Ga2In5P7 (Imm2)

Ga2In5P7 was built from Ga2Al5P7 (Imm2; itself made from AlP by substitution) by replacing Al by In.

Method
The geometry is from HSE06 (our DFT code, 420 eV cutoff) under symmetry constraints. Values from r2SCAN (our DFT code) and the machine-learned potential PET-OMat-S follow a separate relaxation.

Computing times, on virtual CPUs of a shared Intel Xeon server
Method | k-points | One run
HSE06 (our DFT code) | 3×3×3 | 2.7 min on 2 CPUs
r2SCAN (our DFT code) | 6×6×6 | 2.9 min on 4 CPUs
r2SCAN+D4 (our DFT code) | 6×6×6 | 5.9 min on 6 CPUs
DD-r2SCANH (our DFT code) | 3×3×3 | 4.2 min on 2 CPUs
PET-OMat-S | n/a | under 1 s on 1 CPU
One run is the wall time to compute the 14-atom cell from scratch, at fixed geometry with those k-points, plus any analysis of its bands, orbitals and charges, which differs between methods. One run of DD-r2SCANH (our DFT code) leaves out the run for its permittivity. Semilocal runs correct the energies, forces and stresses of HSE06 (our DFT code) for a coarse k-mesh, and a single run's time leaves them out.

The formation energy's elemental references include orthorhombic P. The hardness isn't simulated, but is estimated as 0.151 times the shear modulus, by Teter's empirical rule. In tests on known covalent crystals, that was typically within 20% of the measured hardness, and at times 50% off. It leaves out the hardening of real samples by alloying, dopants and other defects. The HSE06 k-mesh is coarse, which can put its gap about 0.1 eV off. A review of the runs doubts the band gap from LDA (CP2K), as the result may owe much to the strain of another method's geometry.

Structure
Orthorhombic, Imm2 (No. 44), with a = 4.081 Å, b = 28.691 Å, c = 5.763 Å
In 4d (0, 0.3514, 0.001), 4d (0, 0.0742, 0.997), 2b (1/2, 0, 0.497)
P 4d (0, 0.1489, 0.238), 4d (0, 0.4261, 0.239), 2a (0, 0, 0.239), 4d (0, 0.2809, 0.275)
Ga 4d (0, 0.2174, 0.007)

In has 4 P at 2.52 to 2.56 Å; Ga has 4 P at 2.37 to 2.44 Å.

Properties
Property | HSE06 | r2SCAN | PET-OMat-S
Band gap (eV) | 1.59 | 1.19 | n/a
Formation energy (eV/atom) | −0.370 | −0.398 | −0.269
Volume per atom (Å³) | 24.10 | 24.10 | 24.75
Bulk modulus (GPa) | n/a | n/a | 62
Vickers hardness estimate (GPa) | n/a | n/a | 5.3
Harmonic-mean electron mass (m_e) | n/a | 0.088 | n/a

In HSE06 the gap is direct. Local-orbital LDA in the program CP2K disagrees on the band gap, giving 0.48 eV. PBEsol in our DFT code disagrees on the band gap, giving 0.72 eV.

Stability
At 0 K, HSE06 finds no imaginary vibration at the zone centre.